Relaxed structures: Mg2SnSiN4

Hydrostatic pressure was applied to Mg2SnSiN4. The atoms and the lattice relaxed at each pressure.

Mg2SnSiN4 (I-42m), relaxed in r2SCAN-L (VASP):
{"group": "I-42m", "cell": {"a": 4.516, "c": 9.453}, "sites": [["Mg", "4d", 0, 0.5, 0.25], ["N", "8i", 0.2187, 0.2187, 0.6143], ["Si", "2b", 0, 0, 0.5], ["Sn", "2a", 0, 0, 0]]}

Mg2SnSiN4 (I-42m), at 5 GPa, relaxed in r2SCAN (VASP):
{"group": "I-42m", "cell": {"a": 4.472, "c": 9.375}, "sites": [["Mg", "4d", 0, 0.5, 0.25], ["N", "8i", 0.2195, 0.2195, 0.6142], ["Si", "2b", 0, 0, 0.5], ["Sn", "2a", 0, 0, 0]]}

Mg2SnSiN4 (I-42m), at 5 GPa, relaxed in PBEsol (VASP):
{"group": "I-42m", "cell": {"a": 4.465, "c": 9.419}, "sites": [["Mg", "4d", 0, 0.5, 0.25], ["N", "8i", 0.2199, 0.2199, 0.6143], ["Si", "2b", 0, 0, 0.5], ["Sn", "2a", 0, 0, 0]]}

Mg2SnSiN4 (I-42m), at 5 GPa, relaxed in r2SCAN-L (VASP):
{"group": "I-42m", "cell": {"a": 4.474, "c": 9.355}, "sites": [["Mg", "4d", 0, 0.5, 0.25], ["N", "8i", 0.2188, 0.2188, 0.6149], ["Si", "2b", 0, 0, 0.5], ["Sn", "2a", 0, 0, 0]]}

Mg2SnSiN4 (I-42m), at 10 GPa, relaxed in r2SCAN (VASP):
{"group": "I-42m", "cell": {"a": 4.436, "c": 9.288}, "sites": [["Mg", "4d", 0, 0.5, 0.25], ["N", "8i", 0.2196, 0.2196, 0.6148], ["Si", "2b", 0, 0, 0.5], ["Sn", "2a", 0, 0, 0]]}

Mg2SnSiN4 (I-42m), at 10 GPa, relaxed in PBEsol (VASP):
{"group": "I-42m", "cell": {"a": 4.427, "c": 9.332}, "sites": [["Mg", "4d", 0, 0.5, 0.25], ["N", "8i", 0.22, 0.22, 0.6149], ["Si", "2b", 0, 0, 0.5], ["Sn", "2a", 0, 0, 0]]}

Mg2SnSiN4 (I-42m), at 10 GPa, relaxed in r2SCAN-L (VASP):
{"group": "I-42m", "cell": {"a": 4.437, "c": 9.269}, "sites": [["Mg", "4d", 0, 0.5, 0.25], ["N", "8i", 0.2189, 0.2189, 0.6154], ["Si", "2b", 0, 0, 0.5], ["Sn", "2a", 0, 0, 0]]}

Mg2SnSiN4 (I-42m), at 15 GPa, relaxed in r2SCAN (VASP):
{"group": "I-42m", "cell": {"a": 4.403, "c": 9.209}, "sites": [["Mg", "4d", 0, 0.5, 0.25], ["N", "8i", 0.2196, 0.2196, 0.6153], ["Si", "2b", 0, 0, 0.5], ["Sn", "2a", 0, 0, 0]]}

Mg2SnSiN4 (I-42m), at 15 GPa, relaxed in PBEsol (VASP):
{"group": "I-42m", "cell": {"a": 4.393, "c": 9.253}, "sites": [["Mg", "4d", 0, 0.5, 0.25], ["N", "8i", 0.22, 0.22, 0.6154], ["Si", "2b", 0, 0, 0.5], ["Sn", "2a", 0, 0, 0]]}

Mg2SnSiN4 (I-42m), at 15 GPa, relaxed in r2SCAN-L (VASP):
{"group": "I-42m", "cell": {"a": 4.404, "c": 9.193}, "sites": [["Mg", "4d", 0, 0.5, 0.25], ["N", "8i", 0.219, 0.219, 0.6159], ["Si", "2b", 0, 0, 0.5], ["Sn", "2a", 0, 0, 0]]}

Mg2SnSiN4 (I-42m), at 20 GPa, relaxed in r2SCAN (VASP):
{"group": "I-42m", "cell": {"a": 4.374, "c": 9.138}, "sites": [["Mg", "4d", 0, 0.5, 0.25], ["N", "8i", 0.2197, 0.2197, 0.6157], ["Si", "2b", 0, 0, 0.5], ["Sn", "2a", 0, 0, 0]]}

Mg2SnSiN4 (I-42m), at 20 GPa, relaxed in PBEsol (VASP):
{"group": "I-42m", "cell": {"a": 4.362, "c": 9.182}, "sites": [["Mg", "4d", 0, 0.5, 0.25], ["N", "8i", 0.22, 0.22, 0.6159], ["Si", "2b", 0, 0, 0.5], ["Sn", "2a", 0, 0, 0]]}

Mg2SnSiN4 (I-42m), at 20 GPa, relaxed in r2SCAN-L (VASP):
{"group": "I-42m", "cell": {"a": 4.373, "c": 9.122}, "sites": [["Mg", "4d", 0, 0.5, 0.25], ["N", "8i", 0.2191, 0.2191, 0.6163], ["Si", "2b", 0, 0, 0.5], ["Sn", "2a", 0, 0, 0]]}
